Relaxed structures: Ge7Si2C3

In Ge7Si2C3, every Ge atom was replaced by Sn or Pb. Each began in the structure of Ge7Si2C3, and the atoms and the lattice relaxed within its symmetry.

Ge7Si2C3 (P3m1), unstable to distortion according to a learned potential, relaxed in PBEsol (GPAW):
{"group": "P3m1", "cell": {"a": 3.54, "c": 18.12}, "sites": [["C", "1b", "1/3", "2/3", 0.838], ["C", "1c", "2/3", "1/3", 0.363], ["C", "1c", "2/3", "1/3", 0.6948], ["Ge", "1b", "1/3", "2/3", 0.204], ["Ge", "1b", "1/3", "2/3", 0.527], ["Ge", "1b", "1/3", "2/3", 0.6624], ["Ge", "1b", "1/3", "2/3", 0.9484], ["Ge", "1c", "2/3", "1/3", 0.0098], ["Ge", "1c", "2/3", "1/3", 0.1427], ["Ge", "1c", "2/3", "1/3", 0.8053], ["Si", "1b", "1/3", "2/3", 0.336], ["Si", "1c", "2/3", "1/3", 0.4687]]}

Ge7Si2C3 (P3m1), unstable to distortion according to a learned potential, relaxed in LAK (VASP):
{"group": "P3m1", "cell": {"a": 3.618, "c": 18.251}, "sites": [["C", "1b", "1/3", "2/3", 0.8396], ["C", "1c", "2/3", "1/3", 0.3644], ["C", "1c", "2/3", "1/3", 0.6945], ["Ge", "1b", "1/3", "2/3", 0.2023], ["Ge", "1b", "1/3", "2/3", 0.524], ["Ge", "1b", "1/3", "2/3", 0.6601], ["Ge", "1b", "1/3", "2/3", 0.9507], ["Ge", "1c", "2/3", "1/3", 0.0099], ["Ge", "1c", "2/3", "1/3", 0.1439], ["Ge", "1c", "2/3", "1/3", 0.8053], ["Si", "1b", "1/3", "2/3", 0.3348], ["Si", "1c", "2/3", "1/3", 0.4704]]}

Sn7Si2C3 (P3m1), unstable to distortion according to a learned potential, relaxed in PBEsol (GPAW):
{"group": "P3m1", "cell": {"a": 3.311, "c": 25.503}, "sites": [["C", "1b", "1/3", "2/3", 0.821], ["C", "1c", "2/3", "1/3", 0.37], ["C", "1c", "2/3", "1/3", 0.7031], ["Si", "1b", "1/3", "2/3", 0.3503], ["Si", "1c", "2/3", "1/3", 0.4463], ["Sn", "1b", "1/3", "2/3", 0.2426], ["Sn", "1b", "1/3", "2/3", 0.5505], ["Sn", "1b", "1/3", "2/3", 0.6664], ["Sn", "1b", "1/3", "2/3", 0.9062], ["Sn", "1c", "2/3", "1/3", 0.0183], ["Sn", "1c", "2/3", "1/3", 0.1384], ["Sn", "1c", "2/3", "1/3", 0.7869]]}

Pb7Si2C3 (P3m1), unstable to distortion according to a learned potential, relaxed in PBEsol (GPAW):
{"group": "P3m1", "cell": {"a": 3.384, "c": 27.23}, "sites": [["C", "1b", "1/3", "2/3", 0.82], ["C", "1c", "2/3", "1/3", 0.3729], ["C", "1c", "2/3", "1/3", 0.7015], ["Pb", "1b", "1/3", "2/3", 0.2491], ["Pb", "1b", "1/3", "2/3", 0.545], ["Pb", "1b", "1/3", "2/3", 0.6601], ["Pb", "1b", "1/3", "2/3", 0.9042], ["Pb", "1c", "2/3", "1/3", 0.0245], ["Pb", "1c", "2/3", "1/3", 0.1439], ["Pb", "1c", "2/3", "1/3", 0.7826], ["Si", "1b", "1/3", "2/3", 0.3532], ["Si", "1c", "2/3", "1/3", 0.4429]]}

Pb7Si2C3 (P3m1), unstable to distortion according to a learned potential, relaxed in LAK (VASP):
{"group": "P3m1", "cell": {"a": 3.499, "c": 29.651}, "sites": [["C", "1b", "1/3", "2/3", 0.815], ["C", "1c", "2/3", "1/3", 0.3728], ["C", "1c", "2/3", "1/3", 0.7041], ["Pb", "1b", "1/3", "2/3", 0.2561], ["Pb", "1b", "1/3", "2/3", 0.5599], ["Pb", "1b", "1/3", "2/3", 0.6675], ["Pb", "1b", "1/3", "2/3", 0.8938], ["Pb", "1c", "2/3", "1/3", 0.0226], ["Pb", "1c", "2/3", "1/3", 0.1381], ["Pb", "1c", "2/3", "1/3", 0.7813], ["Si", "1b", "1/3", "2/3", 0.3531], ["Si", "1c", "2/3", "1/3", 0.4358]]}
